Orthorhombic RbCrOF3 from first principles

The starting structure is that of CsVOF3 (Pbam), with V replaced by Cr, and Cs replaced by Rb.

VASP relaxed the atoms and the lattice in PBE+U, with PBE PAW potentials (O, F, Cr_pv, Rb_sv), a 520 eV cutoff, Gaussian smearing of 0.05 eV, U = 3.7 eV on Cr d and 3×2×6 k-points along the computed cell's own vectors. r2SCAN was run once at that geometry, with no U, from the same starting spins. Its potential for Cr has the 3p shell in the core. The spins are collinear and spin–orbit coupling is left out, so no moment has an orbital part. An atom's moment is the part within a sphere round it, so the atoms' moments needn't add up to the cell's. In a test, such moments on V to Ni lay typically 0.2 to 0.4 μB from measured ordered moments. In a test, a search of spin orders like the one below ended with antiparallel spins for three in four known antiferromagnets, and with parallel ones for seven in eight ferromagnets.

Computing times, on virtual CPUs of a shared server
Method | k-points | Work | Runs | Total CPU time
PBE+U (VASP) | 3×2×6 | 1 cell of 24 atoms, relaxed | 8 | 5.6 h
r2SCAN (VASP) | 3×2×6 | 1 cell of 24 atoms, fixed geometry | 1 | 90 min
A total includes any relaxation, mostly from another method's geometry, and further runs for band edges, spin states, other properties or references, whose cells and meshes can differ.

A machine-learned potential finds that the relaxed structure, once disturbed, distorts and gains about 6 meV per atom or more. The PBE+U formation energy is against the pure elements, each relaxed by the same method but with no U on Cr. It includes the fitted corrections of Wang et al. (2021) that the Materials Project uses: −0.687 eV for each O, −0.462 eV for each F and −1.999 eV for each Cr. In a test on known compounds, such values lay typically 0.05 eV per atom from measured enthalpies, and over 0.18 in one case of ten. It doesn't show whether the crystal is stable against other compounds.

Net spin moment of the 24-atom cell: PBE+U gives 0.00 μB, r2SCAN gives 0.00 μB
Formation energy: PBE+U gives −2.644 eV/atom
Volume: PBE+U gives 16.83 Å³ per atom

In PBE+U the state given has antiparallel spins that cancel, and a gap at the computed k-points. Its spins started with sizes of 4 μB on Cr. The crystal was first relaxed from a start with parallel spins, and two other patterns of signs were then tried at that geometry. The lower lay 2 meV per atom of Cr below the first state, so it was relaxed in its turn and is the one given. The first had parallel spins, with a net moment of 8.00 μB for this cell. So small a difference leaves the true order open. The relaxation kept the symmetry of the atoms and their starting spins. Any distortions of under 0.02 Å were then averaged out.

The crystal is orthorhombic (Pbam). Its 24-atom cell in JSON:
{"lattice_angstrom": [[8.823, 0.0, 0.0], [0.0, 11.6128, 0.0], [0.0, 0.0, 3.9431]], "species": ["O", "O", "O", "O", "F", "F", "F", "F", "F", "F", "F", "F", "F", "F", "F", "F", "Cr", "Cr", "Cr", "Cr", "Rb", "Rb", "Rb", "Rb"], "fractional": [[0.6597, 0.93, 0.0], [0.3403, 0.07, 0.0], [0.1597, 0.57, 0.0], [0.8403, 0.43, 0.0], [0.9687, 0.8959, 0.0], [0.0313, 0.1041, 0.0], [0.4687, 0.6041, 0.0], [0.5313, 0.3959, 0.0], [0.8302, 0.0253, 0.5], [0.1698, 0.9747, 0.5], [0.3302, 0.4747, 0.5], [0.6698, 0.5253, 0.5], [0.7339, 0.1628, 0.0], [0.2661, 0.8372, 0.0], [0.2339, 0.3372, 0.0], [0.7661, 0.6628, 0.0], [0.3126, 0.4863, 0.0], [0.6874, 0.5137, 0.0], [0.8126, 0.0137, 0.0], [0.1874, 0.9863, 0.0], [0.9925, 0.289, 0.5], [0.0075, 0.711, 0.5], [0.4925, 0.211, 0.5], [0.5075, 0.789, 0.5]]}

Spin moments in μB, in the same order of atoms:
PBE+U: −0.18 0.18 −0.18 0.18 0.00 0.00 0.00 0.00 0.01 −0.01 0.01 −0.01 0.00 0.00 0.00 0.00 2.17 −2.17 2.17 −2.17 0.00 0.00 0.00 0.00
r2SCAN: −0.15 0.15 −0.15 0.15 0.00 0.00 0.00 0.00 0.02 −0.02 0.02 −0.02 0.01 −0.01 0.01 −0.01 2.09 −2.09 2.09 −2.09 0.00 0.00 0.00 0.00